Relaxed structures: In2AlP3

In In2AlP3, every In atom was replaced by Ga or Sb. Each began in the structure of In2AlP3, and the atoms and the lattice relaxed within its symmetry.

In2AlP3 (Cc), relaxed in PBEsol (VASP):
{"group": "Cc", "cell": {"a": 12.139, "b": 7.007, "c": 7.775, "beta": 121.26}, "sites": [["Al", "4a", 0.4168, 0.4209, 0.5003], ["In", "4a", 0.0832, 0.4135, 0.4925], ["In", "4a", 0.2499, 0.0857, 0.0076], ["P", "4a", 0.0297, 0.0717, 0.362], ["P", "4a", 0.2173, 0.4225, 0.8733], ["P", "4a", 0.3782, 0.0997, 0.3893]]}

Ga2AlP3 (Cc), relaxed in PBEsol (VASP):
{"group": "Cc", "cell": {"a": 11.523, "b": 6.654, "c": 7.401, "beta": 121.25}, "sites": [["Al", "4a", 0.0832, 0.0834, 0.0002], ["Ga", "4a", 0.2498, 0.4171, 0.4996], ["Ga", "4a", 0.4165, 0.0832, 0.9986], ["P", "4a", 0.1253, 0.4176, 0.126], ["P", "4a", 0.2923, 0.0838, 0.625], ["P", "4a", 0.458, 0.4157, 0.1255]]}

Sb2AlP3 (Cc), held on the lattice of In2AlP3, relaxed in PBEsol (VASP):
{"group": "Cc", "cell": {"a": 12.138, "b": 7.007, "c": 7.775, "beta": 121.26}, "sites": [["Al", "4a", 0.4109, 0.43, 0.5077], ["P", "4a", 0.0312, 0.0427, 0.3654], ["P", "4a", 0.2242, 0.3887, 0.8034], ["P", "4a", 0.395, 0.0843, 0.4946], ["Sb", "4a", 0.0678, 0.4301, 0.393], ["Sb", "4a", 0.2459, 0.1337, 0.061]]}
